Relaxed structures: Pb4S3Se

In Pb4S3Se, one Pb atom in 16 (next to 5 S and 1 Se) was replaced by Sn or Bi. All runs used one cell of 32 atoms, in which the atoms and the lattice relaxed.

Pb4S3Se (Cmmm), relaxed in r2SCAN+rVV10 (our DFT code):
{"group": "Cmmm", "cell": {"a": 8.474, "b": 11.986, "c": 4.237}, "sites": [["Pb", "4g", 0.2437, 0, 0], ["Pb", "4j", 0, 0.247, 0.5], ["S", "2d", 0, 0, 0.5], ["S", "4e", 0.25, 0.25, 0], ["Se", "2c", 0, 0.5, 0.5]]}

Pb4S3Se (Cmmm), relaxed in HSE06 (our DFT code):
{"group": "Cmmm", "cell": {"a": 8.513, "b": 12.041, "c": 4.257}, "sites": [["Pb", "4g", 0.2438, 0, 0], ["Pb", "4j", 0, 0.247, 0.5], ["S", "2d", 0, 0, 0.5], ["S", "4e", 0.25, 0.25, 0], ["Se", "2c", 0, 0.5, 0.5]]}

Pb4S3Se (Cmmm), relaxed in LDA (CP2K):
{"group": "Cmmm", "cell": {"a": 8.285, "b": 11.718, "c": 4.142}, "sites": [["Pb", "4g", 0.2437, 0, 0], ["Pb", "4j", 0, 0.2469, 0.5], ["S", "2d", 0, 0, 0.5], ["S", "4e", 0.25, 0.25, 0], ["Se", "2c", 0, 0.5, 0.5]]}

Sn substituting for Pb (next to 5 S and 1 Se) in Pb4S3Se (Cmmm), 1 in 16, relaxed in r2SCAN (our DFT code):
{"group": "Imm2", "cell": {"a": 8.51, "b": 17.019, "c": 12.037}, "sites": [["Pb", "2a", 0, 0, 0.2474], ["Pb", "2a", 0, 0, 0.7532], ["Pb", "2b", 0, 0.5, 0.2492], ["Pb", "4d", 0, 0.2495, 0.2474], ["Pb", "4d", 0, 0.2507, 0.7535], ["Pb", "8e", 0.2434, 0.375, 0.999], ["Pb", "8e", 0.2444, 0.1247, 0.9997], ["S", "2a", 0, 0, 0.9996], ["S", "2b", 0, 0.5, 0.9907], ["S", "4d", 0, 0.25, 0.9995], ["S", "8e", 0.2464, 0.3768, 0.7515], ["S", "8e", 0.2491, 0.3747, 0.2513], ["Se", "2a", 0, 0, 0.5], ["Se", "2b", 0, 0.5, 0.4984], ["Se", "4d", 0, 0.2499, 0.4993], ["Sn", "2b", 0, 0.5, 0.7563]]}

Sn substituting for Pb (next to 5 S and 1 Se) in Pb4S3Se (Cmmm), 1 in 16, relaxed in PBEsol (our DFT code):
{"group": "Imm2", "cell": {"a": 8.408, "b": 16.81, "c": 11.889}, "sites": [["Pb", "2a", 0, 0, 0.2469], ["Pb", "2a", 0, 0, 0.7532], ["Pb", "2b", 0, 0.5, 0.2474], ["Pb", "4d", 0, 0.2488, 0.2469], ["Pb", "4d", 0, 0.2505, 0.7532], ["Pb", "8e", 0.2429, 0.3752, 0.9996], ["Pb", "8e", 0.244, 0.1249, 0.9999], ["S", "2a", 0, 0, 0.9997], ["S", "2b", 0, 0.5, 0.9956], ["S", "4d", 0, 0.2499, 0], ["S", "8e", 0.2461, 0.377, 0.7505], ["S", "8e", 0.249, 0.3747, 0.2505], ["Se", "2a", 0, 0, 0.5], ["Se", "2b", 0, 0.5, 0.5023], ["Se", "4d", 0, 0.2498, 0.4996], ["Sn", "2b", 0, 0.5, 0.7535]]}

Sn substituting for Pb (next to 5 S and 1 Se) in Pb4S3Se (Cmmm), 1 in 16, relaxed in r2SCAN+rVV10 (our DFT code):
{"group": "Imm2", "cell": {"a": 8.462, "b": 16.924, "c": 11.967}, "sites": [["Pb", "2a", 0, 0, 0.7518], ["Pb", "2b", 0, 0.5, 0.2467], ["Pb", "2b", 0, 0.5, 0.7526], ["Pb", "4d", 0, 0.2494, 0.2465], ["Pb", "4d", 0, 0.2509, 0.7527], ["Pb", "8e", 0.2433, 0.1249, 0.0001], ["Pb", "8e", 0.2443, 0.3752, 0.9996], ["S", "2a", 0, 0, 0.0071], ["S", "2b", 0, 0.5, 0.0003], ["S", "4d", 0, 0.25, 0.0003], ["S", "8e", 0.2463, 0.1231, 0.2496], ["S", "8e", 0.249, 0.1253, 0.7497], ["Se", "2a", 0, 0, 0.5001], ["Se", "2b", 0, 0.5, 0.5], ["Se", "4d", 0, 0.2502, 0.5006], ["Sn", "2a", 0, 0, 0.2452]]}

Sn substituting for Pb (next to 5 S and 1 Se) in Pb4S3Se (Cmmm), 1 in 16, relaxed in HSE06 (our DFT code):
{"group": "Imm2", "cell": {"a": 8.501, "b": 17.005, "c": 12.027}, "sites": [["Pb", "2a", 0, 0, 0.2475], ["Pb", "2a", 0, 0, 0.7532], ["Pb", "2b", 0, 0.5, 0.2498], ["Pb", "4d", 0, 0.2497, 0.2476], ["Pb", "4d", 0, 0.2507, 0.7536], ["Pb", "8e", 0.2436, 0.375, 0.9977], ["Pb", "8e", 0.2443, 0.1247, 0.9985], ["S", "2a", 0, 0, 0.9997], ["S", "2b", 0, 0.5, 0.9899], ["S", "4d", 0, 0.25, 0.9995], ["S", "8e", 0.2468, 0.3766, 0.7526], ["S", "8e", 0.2493, 0.3747, 0.2524], ["Se", "2a", 0, 0, 0.5002], ["Se", "2b", 0, 0.5, 0.4977], ["Se", "4d", 0, 0.2499, 0.4994], ["Sn", "2b", 0, 0.5, 0.7572]]}

Sn substituting for Pb (next to 5 S and 1 Se) in Pb4S3Se (Cmmm), 1 in 16, relaxed in LDA (CP2K):
{"group": "Imm2", "cell": {"a": 8.274, "b": 16.551, "c": 11.701}, "sites": [["Pb", "2a", 0, 0, 0.247], ["Pb", "2a", 0, 0, 0.7531], ["Pb", "2b", 0, 0.5, 0.2474], ["Pb", "4d", 0, 0.2488, 0.247], ["Pb", "4d", 0, 0.2502, 0.7532], ["Pb", "8e", 0.2434, 0.3751, 0], ["Pb", "8e", 0.244, 0.125, 0.9999], ["S", "2a", 0, 0, 0.9999], ["S", "2b", 0, 0.5, 0.9962], ["S", "4d", 0, 0.25, 0], ["S", "8e", 0.2466, 0.3767, 0.7502], ["S", "8e", 0.2491, 0.3747, 0.2502], ["Se", "2a", 0, 0, 0.5001], ["Se", "2b", 0, 0.5, 0.5018], ["Se", "4d", 0, 0.2499, 0.4997], ["Sn", "2b", 0, 0.5, 0.7534]]}

Bi substituting for Pb (next to 5 S and 1 Se) in Pb4S3Se (Cmmm), 1 in 16, relaxed in r2SCAN (our DFT code):
{"group": "Imm2", "cell": {"a": 8.569, "b": 16.922, "c": 12.055}, "sites": [["Bi", "2a", 0, 0, 0.2477], ["Pb", "2a", 0, 0, 0.7531], ["Pb", "2b", 0, 0.5, 0.2468], ["Pb", "2b", 0, 0.5, 0.7528], ["Pb", "4d", 0, 0.2458, 0.7528], ["Pb", "4d", 0, 0.2489, 0.2469], ["Pb", "8e", 0.2433, 0.3748, 0.0003], ["Pb", "8e", 0.2439, 0.125, 0.0007], ["S", "2a", 0, 0, 0.0076], ["S", "2b", 0, 0.5, 0.0006], ["S", "4d", 0, 0.2499, 0.999], ["S", "8e", 0.2399, 0.1199, 0.2489], ["S", "8e", 0.2473, 0.1264, 0.749], ["Se", "2a", 0, 0, 0.4989], ["Se", "2b", 0, 0.5, 0.4989], ["Se", "4d", 0, 0.2501, 0.5003]]}

Bi substituting for Pb (next to 5 S and 1 Se) in Pb4S3Se (Cmmm), 1 in 16, relaxed in PBEsol (our DFT code):
{"group": "Imm2", "cell": {"a": 8.457, "b": 16.743, "c": 11.895}, "sites": [["Bi", "2b", 0, 0.5, 0.7527], ["Pb", "2a", 0, 0, 0.2468], ["Pb", "2a", 0, 0, 0.7532], ["Pb", "2b", 0, 0.5, 0.2464], ["Pb", "4d", 0, 0.2503, 0.7533], ["Pb", "4d", 0, 0.2519, 0.2469], ["Pb", "8e", 0.2425, 0.1254, 0.9994], ["Pb", "8e", 0.2443, 0.3747, 0], ["S", "2a", 0, 0, 0.9995], ["S", "2b", 0, 0.5, 0.9935], ["S", "4d", 0, 0.2501, 0.0009], ["S", "8e", 0.2409, 0.3794, 0.7505], ["S", "8e", 0.2469, 0.3741, 0.2506], ["Se", "2a", 0, 0, 0.5007], ["Se", "2b", 0, 0.5, 0.5036], ["Se", "4d", 0, 0.25, 0.4996]]}

Bi substituting for Pb (next to 5 S and 1 Se) in Pb4S3Se (Cmmm), 1 in 16, relaxed in r2SCAN+rVV10 (our DFT code):
{"group": "Imm2", "cell": {"a": 8.524, "b": 16.819, "c": 11.988}, "sites": [["Bi", "2a", 0, 0, 0.2478], ["Pb", "2a", 0, 0, 0.7534], ["Pb", "2b", 0, 0.5, 0.2466], ["Pb", "2b", 0, 0.5, 0.7527], ["Pb", "4d", 0, 0.2472, 0.7526], ["Pb", "4d", 0, 0.2495, 0.2466], ["Pb", "8e", 0.2432, 0.3748, 0.0004], ["Pb", "8e", 0.2439, 0.1251, 0.0002], ["S", "2a", 0, 0, 0.0081], ["S", "2b", 0, 0.5, 0.0007], ["S", "4d", 0, 0.25, 0.9992], ["S", "8e", 0.2406, 0.1202, 0.249], ["S", "8e", 0.2475, 0.1264, 0.749], ["Se", "2a", 0, 0, 0.4994], ["Se", "2b", 0, 0.5, 0.4991], ["Se", "4d", 0, 0.2501, 0.5003]]}

Bi substituting for Pb (next to 5 S and 1 Se) in Pb4S3Se (Cmmm), 1 in 16, relaxed in HSE06 (our DFT code):
{"group": "Imm2", "cell": {"a": 8.5, "b": 17.031, "c": 12.035}, "sites": [["Bi", "2b", 0, 0.5, 0.7535], ["Pb", "2a", 0, 0, 0.2472], ["Pb", "2a", 0, 0, 0.7533], ["Pb", "2b", 0, 0.5, 0.2478], ["Pb", "4d", 0, 0.2515, 0.7533], ["Pb", "4d", 0, 0.2547, 0.2471], ["Pb", "8e", 0.2431, 0.1253, 0.9994], ["Pb", "8e", 0.2443, 0.3748, 0.9988], ["S", "2a", 0, 0, 0.9994], ["S", "2b", 0, 0.5, 0.9901], ["S", "4d", 0, 0.2503, 0.0004], ["S", "8e", 0.2389, 0.3805, 0.7516], ["S", "8e", 0.2467, 0.3739, 0.2516], ["Se", "2a", 0, 0, 0.5009], ["Se", "2b", 0, 0.5, 0.5023], ["Se", "4d", 0, 0.25, 0.4994]]}

Bi substituting for Pb (next to 5 S and 1 Se) in Pb4S3Se (Cmmm), 1 in 16, relaxed in LDA (CP2K):
{"group": "Imm2", "cell": {"a": 8.322, "b": 16.513, "c": 11.722}, "sites": [["Bi", "2b", 0, 0.5, 0.7522], ["Pb", "2a", 0, 0, 0.2467], ["Pb", "2a", 0, 0, 0.753], ["Pb", "2b", 0, 0.5, 0.2458], ["Pb", "4d", 0, 0.25, 0.753], ["Pb", "4d", 0, 0.252, 0.2468], ["Pb", "8e", 0.2425, 0.1254, 0.9995], ["Pb", "8e", 0.2447, 0.3746, 0.0003], ["S", "2a", 0, 0, 0.0001], ["S", "2b", 0, 0.5, 0.9969], ["S", "4d", 0, 0.2501, 0.0008], ["S", "8e", 0.2437, 0.3781, 0.7503], ["S", "8e", 0.2475, 0.3743, 0.2502], ["Se", "2a", 0, 0, 0.501], ["Se", "2b", 0, 0.5, 0.5025], ["Se", "4d", 0, 0.2501, 0.4997]]}
